Relaxed structures: InSbS3

Sheets with different numbers of (100) layers were taken from layered InSbS3, stacked as in the bulk. Indices refer to the conventional cell of the ordered crystal (C2/m). Each sheet stands free in vacuum, and its atoms and in-plane lattice relaxed.

InSbS3 (C2/m), relaxed in HSE06+D3 (VASP):
{"group": "C2/m", "cell": {"a": 19.198, "b": 3.975, "c": 6.443, "beta": 93.75}, "sites": [["In", "4i", 0.1041, 0, 0.0683], ["S", "4i", 0.0163, 0, 0.7567], ["S", "4i", 0.165, 0.5, 0.9042], ["S", "4i", 0.1689, 0, 0.4219], ["Sb", "4i", 0.0926, 0.5, 0.5664]]}

InSbS3 (C2/m), relaxed in rVV10 (our DFT code):
{"group": "C2/m", "cell": {"a": 19.002, "b": 4.042, "c": 6.605, "beta": 93.64}, "sites": [["In", "4i", 0.1071, 0, 0.0649], ["S", "4i", 0.0162, 0, 0.7549], ["S", "4i", 0.172, 0.5, 0.905], ["S", "4i", 0.1761, 0, 0.4152], ["Sb", "4i", 0.0981, 0.5, 0.5659]]}

InSbS3 (C2/m), relaxed in r2SCAN+D3(BJ)-ATM (our DFT code):
{"group": "C2/m", "cell": {"a": 19.025, "b": 3.988, "c": 6.47, "beta": 93.3}, "sites": [["In", "4i", 0.1048, 0, 0.0682], ["S", "4i", 0.0167, 0, 0.7562], ["S", "4i", 0.1675, 0.5, 0.9051], ["S", "4i", 0.1725, 0, 0.4184], ["Sb", "4i", 0.0954, 0.5, 0.5664]]}

A sheet of InSbS3 (C2/m), 1 layer, unstable to distortion according to a learned potential, relaxed in HSE06+D3 (VASP):
10
Lattice="3.9687 0 0 0 6.4415 0 0 0 19.6775" pbc="T T F"
S 0 2.506 6.588
S 1.984 5.619 6.671
In 0 0.312 7.845
Sb 1.984 3.535 8.058
S 0 4.853 9.526
S 0 1.588 10.152
Sb 1.984 2.907 11.619
In 0 6.129 11.832
S 1.984 0.822 13.006
S 0 3.936 13.089

A sheet of InSbS3 (C2/m), 1 layer, unstable to distortion according to a learned potential, relaxed in rVV10 (our DFT code):
10
Lattice="4.0317 0 0 0 6.5849 0 0 0 19.6775" pbc="T T F"
S 0 2.519 6.485
S 2.016 5.748 6.572
In 0 0.299 7.805
Sb 2.016 3.604 7.971
S 0 4.95 9.53
S 0 1.635 10.148
Sb 2.016 2.981 11.706
In 0 6.286 11.873
S 2.016 0.837 13.105
S 0 4.066 13.193

A sheet of InSbS3 (C2/m), 1 layer, unstable to distortion according to a learned potential, relaxed in r2SCAN+D3(BJ) (our DFT code):
10
Lattice="3.9781 0 0 0 6.4583 0 0 0 19.6775" pbc="T T F"
S 0 2.513 6.549
S 1.989 5.66 6.655
In 0 0.327 7.848
Sb 1.989 3.551 8.024
S 0 4.864 9.523
S 0 1.594 10.154
Sb 1.989 2.907 11.654
In 0 6.131 11.83
S 1.989 0.798 13.022
S 0 3.945 13.129

A sheet of InSbS3 (C2/m), 1 layer, unstable to distortion according to a learned potential, relaxed in r2SCAN+D3(BJ)-ATM (our DFT code):
10
Lattice="3.9819 0 0 0 6.4617 0 0 0 19.6775" pbc="T T F"
S 0 2.516 6.55
S 1.991 5.665 6.657
In 0 0.328 7.848
Sb 1.991 3.554 8.023
S 0 4.867 9.522
S 0 1.595 10.155
Sb 1.991 2.907 11.654
In 0 6.133 11.83
S 1.991 0.797 13.021
S 0 3.946 13.128

A sheet of InSbS3 (C2/m), 2 layers, relaxed in HSE06+D3 (VASP):
20
Lattice="3.9705 0 0 0 6.4419 0 0 0 29.1601" pbc="T T F"
S 0 2.495 6.539
S 1.985 5.606 6.619
In 0 0.3 7.791
Sb 1.985 3.524 8.009
S 0 4.843 9.473
S 0 1.577 10.1
Sb 1.985 2.9 11.561
In 0 6.122 11.783
S 1.985 0.816 12.951
S 0 3.926 13.025
S 1.985 3.104 16.135
S 0 6.215 16.209
In 1.985 0.908 17.378
Sb 0 4.131 17.599
S 1.985 5.454 19.06
S 1.985 2.187 19.687
Sb 0 3.507 21.151
In 1.985 0.289 21.369
S 0 1.424 22.541
S 1.985 4.535 22.621

A sheet of InSbS3 (C2/m), 2 layers, relaxed in rVV10 (our DFT code):
20
Lattice="4.0358 0 0 0 6.5942 0 0 0 29.1601" pbc="T T F"
S 0 2.512 6.481
S 2.018 5.746 6.567
In 0 0.288 7.797
Sb 2.018 3.6 7.965
S 0 4.947 9.523
S 0 1.626 10.138
Sb 2.018 2.974 11.694
In 0 6.286 11.863
S 2.018 0.826 13.096
S 0 4.06 13.174
S 2.018 3.136 15.986
S 0 6.371 16.064
In 2.018 0.911 17.297
Sb 0 4.223 17.467
S 2.018 5.57 19.023
S 2.018 2.249 19.638
Sb 0 3.597 21.195
In 2.018 0.314 21.363
S 0 1.451 22.593
S 2.018 4.684 22.679

A sheet of InSbS3 (C2/m), 2 layers, relaxed in r2SCAN+D3(BJ) (our DFT code):
20
Lattice="3.98 0 0 0 6.4603 0 0 0 29.1601" pbc="T T F"
S 0 2.512 6.56
S 1.99 5.659 6.665
In 0 0.325 7.856
Sb 1.99 3.551 8.034
S 0 4.865 9.532
S 0 1.593 10.162
Sb 1.99 2.91 11.657
In 0 6.137 11.84
S 1.99 0.802 13.03
S 0 3.949 13.125
S 1.99 3.102 16.036
S 0 6.248 16.13
In 1.99 0.913 17.321
Sb 0 4.14 17.503
S 1.99 5.457 18.998
S 1.99 2.186 19.628
Sb 0 3.5 21.126
In 1.99 0.266 21.304
S 0 1.392 22.496
S 1.99 4.539 22.6

A sheet of InSbS3 (C2/m), 2 layers, relaxed in r2SCAN+D3(BJ)-ATM (our DFT code):
20
Lattice="3.9849 0 0 0 6.4646 0 0 0 29.1601" pbc="T T F"
S 0 2.518 6.541
S 1.992 5.668 6.645
In 0 0.329 7.835
Sb 1.992 3.559 8.013
S 0 4.872 9.51
S 0 1.598 10.144
Sb 1.992 2.914 11.64
In 0 6.143 11.82
S 1.992 0.803 13.011
S 0 3.954 13.106
S 1.992 3.101 16.054
S 0 6.252 16.149
In 1.992 0.912 17.34
Sb 0 4.142 17.52
S 1.992 5.458 19.017
S 1.992 2.183 19.65
Sb 0 3.497 21.147
In 1.992 0.261 21.325
S 0 1.387 22.515
S 1.992 4.538 22.62
